Computed properties of BaCaCd2O4 (P4/mmm)

This crystal was modelled from SrCaCd2O4 (P4/mmm; itself made from CaCuO2 by substitution) by replacing Sr by Ba.

Method
Structure relaxed by PBEsol in the program VASP. Relaxed separately: the machine-learned potential MACE-MPA-0.

Computing times, on virtual CPUs of a shared server
Method | k-points | One run
PBEsol (VASP) | 9×9×6 | 3.3 min on 1 CPU
MACE-MPA-0 | n/a | under 1 s on 1 CPU
One run is the wall time to compute the 8-atom cell from scratch, at fixed geometry with those k-points, plus any analysis of its bands, orbitals and charges, which differs between methods.

A machine-learned potential finds that this structure, once disturbed, distorts and gains at least 112 meV per atom. The density of states is a broadened average over interpolated bands, and can be 20% or more from the value at the Fermi level itself.

Structure
{"space_group": "P4/mmm (No. 123)", "abc_angstrom": [4.326, 4.326, 6.791], "angles": [90, 90, 90], "sites": [["O", "4i", 0, 0.5, 0.2282], ["Ca", "1c", 0.5, 0.5, 0], ["Ba", "1d", 0.5, 0.5, 0.5], ["Cd", "2g", 0, 0, 0.2229]]}

Properties
Formation energy (eV/atom): PBEsol gives −1.751, MACE-MPA-0 gives −1.834
Volume per atom (Å³): PBEsol gives 15.89, MACE-MPA-0 gives 16.55
Density of states at E_F (states/eV per atom): PBEsol gives 0.11

It has no band gap in PBEsol.

Stability
At 0 K, MACE-MPA-0 finds it unstable, with imaginary vibration at the zone centre (down to 130i cm⁻¹).